Relaxed structures: HfO2

In HfO2, one O atom in 16 was replaced by N or F. All runs used one cell of 24 atoms, in which the atoms and the lattice relaxed.

N substituting for O in HfO2 (P42/nmc), 1 in 16, spin-polarized, relaxed in r2SCAN (VASP):
24
Lattice="7.2174 0 0 0 -7.1268 0 3.6087 3.5634 -5.1438" pbc="T T T"
Hf 3.609 0.039 -5.107
Hf 3.609 3.524 -5.107
O 5.44 -3.613 -4.148
O 8.995 -3.613 -4.148
O 5.44 0.049 -4.148
O 8.995 0.049 -4.148
O 7.217 -1.782 -3.645
O 3.609 1.782 -3.6
N 3.609 -1.782 -3.519
O 7.217 1.782 -3.529
Hf 5.464 -1.782 -2.587
Hf 8.971 -1.782 -2.587
Hf 1.81 1.782 -2.579
Hf 5.407 1.782 -2.579
O 1.781 -3.566 -1.562
O 5.436 -3.566 -1.562
O 1.781 0.002 -1.562
O 5.436 0.002 -1.562
O 3.609 -5.345 -1.049
O 3.609 -1.782 -1.043
O 7.217 -1.782 -1.04
O 7.217 -5.345 -0.877
Hf 3.609 -3.564 -0.021
Hf 3.609 0.001 -0.021

N substituting for O in HfO2 (P42/nmc), 1 in 16, spin-polarized, relaxed in PBEsol (VASP):
24
Lattice="7.1958 0 0 0 -7.1111 0 3.5979 3.5556 -5.0967" pbc="T T T"
Hf 3.598 0.034 -5.057
Hf 3.598 3.521 -5.057
O 5.423 -3.605 -4.08
O 8.968 -3.605 -4.08
O 5.423 0.049 -4.08
O 8.968 0.049 -4.08
O 7.196 -1.778 -3.636
O 3.598 1.778 -3.584
N 3.598 -1.778 -3.533
O 7.196 1.778 -3.53
Hf 5.436 -1.778 -2.569
Hf 8.956 -1.778 -2.569
Hf 1.805 1.778 -2.55
Hf 5.39 1.778 -2.55
O 1.782 -3.556 -1.518
O 5.413 -3.556 -1.518
O 1.782 0 -1.518
O 5.413 0 -1.518
O 3.598 -5.333 -1.062
O 3.598 -1.778 -1.063
O 7.196 -1.778 -1.049
O 7.196 -5.333 -0.92
Hf 3.598 -3.558 -0.019
Hf 3.598 0.003 -0.019

F substituting for O in HfO2 (P42/nmc), 1 in 16, relaxed in r2SCAN (VASP):
24
Lattice="7.1279 0 0 0 -7.1805 0 3.5639 3.5903 -5.1448" pbc="T T T"
Hf 7.128 -3.586 -5.143
Hf 7.128 -0.004 -5.143
O 5.314 -3.509 -4.102
O 8.942 -3.509 -4.102
O 5.314 -0.081 -4.102
O 8.942 -0.081 -4.102
O 3.564 1.795 -3.673
O 7.128 -1.795 -3.644
O 7.128 1.795 -3.587
F 3.564 -1.795 -3.536
Hf 1.802 -5.385 -2.567
Hf 5.326 -5.385 -2.567
Hf 5.433 -1.795 -2.529
Hf 8.823 -1.795 -2.529
O 1.767 -3.599 -1.537
O 5.361 -3.599 -1.537
O 1.767 0.008 -1.537
O 5.361 0.008 -1.537
O 3.564 -5.385 -1.065
O 7.128 -1.795 -1.131
O 3.564 -1.795 -1.04
O 7.128 -5.385 -0.933
Hf 7.128 -3.54 -0.049
Hf 7.128 -0.05 -0.049

F substituting for O in HfO2 (P42/nmc), 1 in 16, relaxed in PBEsol (VASP):
24
Lattice="7.1154 0 0 0 -7.155 0 3.5577 3.5775 -5.103" pbc="T T T"
Hf 7.115 -3.576 -5.1
Hf 7.115 -0.001 -5.1
O 5.304 -3.498 -4.04
O 8.927 -3.498 -4.04
O 5.304 -0.079 -4.04
O 8.927 -0.079 -4.04
O 3.558 1.789 -3.666
O 7.115 -1.789 -3.637
O 7.115 1.789 -3.591
F 3.558 -1.789 -3.547
Hf 1.796 -5.366 -2.548
Hf 5.319 -5.366 -2.548
Hf 5.418 -1.789 -2.508
Hf 8.813 -1.789 -2.508
O 1.766 -3.585 -1.494
O 5.35 -3.585 -1.494
O 1.766 0.008 -1.494
O 5.35 0.008 -1.494
O 3.558 -5.366 -1.081
O 3.558 -1.789 -1.071
O 7.115 -1.789 -1.141
O 7.115 -5.366 -0.962
Hf 7.115 -3.525 -0.047
Hf 7.115 -0.052 -0.047
